Relaxed structures: CsHS

In CsHS, a fraction x of the S atoms was replaced by Se. Every composition used one cell of 12 atoms with 4 of these sites, and the atoms and the lattice relaxed.

CsHS (P21/m), relaxed in AM05 (SIESTA):
{"group": "P2_1/m", "cell": {"a": 4.869, "b": 5.435, "c": 7.306, "beta": 101.53}, "sites": [["Cs", "2e", 0.2278, 0.75, 0.2603], ["H", "2e", 0.4894, 0.25, 0.1069], ["S", "2e", 0.2656, 0.75, 0.7595]]}

Cs4H4SeS3 (Cm), relaxed in PBEsol (our DFT code):
{"group": "Cm", "cell": {"a": 9.735, "b": 10.621, "c": 7.76, "beta": 115.18}, "sites": [["Cs", "2a", 0.3497, 0, 0.7309], ["Cs", "2a", 0.3607, 0.5, 0.7515], ["Cs", "4b", 0.3931, 0.2516, 0.264], ["H", "2a", 0.1779, 0.5, 0.0771], ["H", "2a", 0.1822, 0, 0.098], ["H", "4b", 0.0726, 0.258, 0.9072], ["S", "2a", 0.1328, 0, 0.2374], ["S", "4b", 0.1181, 0.2512, 0.7645], ["Se", "2a", 0.1289, 0.5, 0.2336]]}

Cs2H2SeS (Pm), relaxed in r2SCAN (our DFT code):
{"group": "Pm", "cell": {"a": 4.933, "b": 5.519, "c": 7.399, "beta": 102.47}, "sites": [["Cs", "1a", 0.7795, 0, 0.7456], ["Cs", "1b", 0.2363, 0.5, 0.2631], ["H", "1a", 0.4752, 0, 0.0975], ["H", "1b", 0.5053, 0.5, 0.8929], ["S", "1b", 0.2712, 0.5, 0.7602], ["Se", "1a", 0.7325, 0, 0.2408]]}

Cs2H2SeS (Pm), relaxed in PBEsol (our DFT code):
{"group": "Pm", "cell": {"a": 4.876, "b": 5.385, "c": 7.267, "beta": 102.72}, "sites": [["Cs", "1a", 0.7801, 0, 0.7443], ["Cs", "1b", 0.2365, 0.5, 0.265], ["H", "1a", 0.4695, 0, 0.0885], ["H", "1b", 0.5101, 0.5, 0.9016], ["S", "1b", 0.2729, 0.5, 0.7624], ["Se", "1a", 0.7309, 0, 0.2382]]}

Cs2H2SeS (Pm), relaxed in BEEF-vdW (VASP):
{"group": "Pm", "cell": {"a": 5.022, "b": 5.672, "c": 7.58, "beta": 101.45}, "sites": [["Cs", "1a", 0.7796, 0, 0.7476], ["Cs", "1b", 0.2412, 0.5, 0.264], ["H", "1a", 0.4854, 0, 0.1128], ["H", "1b", 0.4913, 0.5, 0.8759], ["S", "1b", 0.259, 0.5, 0.7524], ["Se", "1a", 0.7434, 0, 0.2473]]}

Cs2H2SeS (Pm), relaxed in LDA (GPAW):
{"group": "Pm", "cell": {"a": 4.871, "b": 5.145, "c": 7.041, "beta": 104.99}, "sites": [["Cs", "1a", 0.794, 0, 0.7442], ["Cs", "1b", 0.2229, 0.5, 0.2668], ["H", "1a", 0.4621, 0, 0.0595], ["H", "1b", 0.5171, 0.5, 0.9289], ["S", "1b", 0.2924, 0.5, 0.7668], ["Se", "1a", 0.7115, 0, 0.2337]]}

Cs2H2SeS (Pm), relaxed in AM05 (SIESTA):
{"group": "Pm", "cell": {"a": 4.951, "b": 5.538, "c": 7.441, "beta": 101.92}, "sites": [["Cs", "1a", 0.7782, 0, 0.7449], ["Cs", "1b", 0.2377, 0.5, 0.264], ["H", "1a", 0.4777, 0, 0.0995], ["H", "1b", 0.504, 0.5, 0.8905], ["S", "1b", 0.263, 0.5, 0.7578], ["Se", "1a", 0.7395, 0, 0.2433]]}

Cs4H4Se3S (Cm), relaxed in PBEsol (our DFT code):
{"group": "Cm", "cell": {"a": 9.759, "b": 10.925, "c": 7.846, "beta": 114.48}, "sites": [["Cs", "2a", 0.1301, 0.5, 0.2485], ["Cs", "2a", 0.1429, 0, 0.272], ["Cs", "4b", 0.1114, 0.2531, 0.7438], ["H", "2a", 0.3112, 0, 0.8895], ["H", "2a", 0.3219, 0.5, 0.9137], ["H", "4b", 0.436, 0.2568, 0.0936], ["S", "2a", 0.37, 0, 0.76], ["Se", "2a", 0.374, 0.5, 0.761], ["Se", "4b", 0.3776, 0.252, 0.2403]]}

CsHSe (P21/m), relaxed in r2SCAN (our DFT code):
{"group": "P2_1/m", "cell": {"a": 4.952, "b": 5.662, "c": 7.52, "beta": 102.63}, "sites": [["Cs", "2e", 0.2373, 0.75, 0.2551], ["H", "2e", 0.4779, 0.25, 0.1073], ["Se", "2e", 0.2604, 0.75, 0.7558]]}

CsHSe (P21/m), relaxed in PBEsol (our DFT code):
{"group": "P2_1/m", "cell": {"a": 4.895, "b": 5.522, "c": 7.385, "beta": 103.1}, "sites": [["Cs", "2e", 0.2378, 0.75, 0.2567], ["H", "2e", 0.4734, 0.25, 0.0972], ["Se", "2e", 0.2614, 0.75, 0.758]]}

CsHSe (P21/m), relaxed in BEEF-vdW (VASP):
{"group": "P2_1/m", "cell": {"a": 5.07, "b": 5.806, "c": 7.705, "beta": 101.75}, "sites": [["Cs", "2e", 0.24, 0.75, 0.2541], ["H", "2e", 0.49, 0.25, 0.1205], ["Se", "2e", 0.2509, 0.75, 0.7493]]}

CsHSe (P21/m), relaxed in LDA (GPAW):
{"group": "P2_1/m", "cell": {"a": 4.875, "b": 5.296, "c": 7.177, "beta": 106.4}, "sites": [["Cs", "2e", 0.2283, 0.75, 0.2562], ["H", "2e", 0.467, 0.25, 0.0702], ["Se", "2e", 0.2743, 0.75, 0.7598]]}

CsHSe (P21/m), relaxed in AM05 (SIESTA):
{"group": "P2_1/m", "cell": {"a": 4.995, "b": 5.669, "c": 7.559, "beta": 102.02}, "sites": [["Cs", "2e", 0.236, 0.75, 0.2575], ["H", "2e", 0.4796, 0.25, 0.1071], ["Se", "2e", 0.2561, 0.75, 0.7552]]}
